Relaxed structures: LaSi2TaO8

In LaSi2TaO8, every Si atom was replaced by Ti or Ge. Each began in the structure of LaSi2TaO8, and the atoms and the lattice relaxed within its symmetry.

LaTi2TaO8 (I-4m2), held on the lattice of LaSi2TaO8, relaxed in PBEsol (VASP):
{"group": "I-4m2", "cell": {"a": 6.864, "c": 5.988}, "sites": [["La", "2c", 0, 0.5, 0.25], ["O", "8i", 0, 0.1766, 0.2876], ["O", "8i", 0, 0.2856, 0.9145], ["Ta", "2a", 0, 0, 0], ["Ti", "2b", 0, 0, 0.5], ["Ti", "2d", 0, 0.5, 0.75]]}
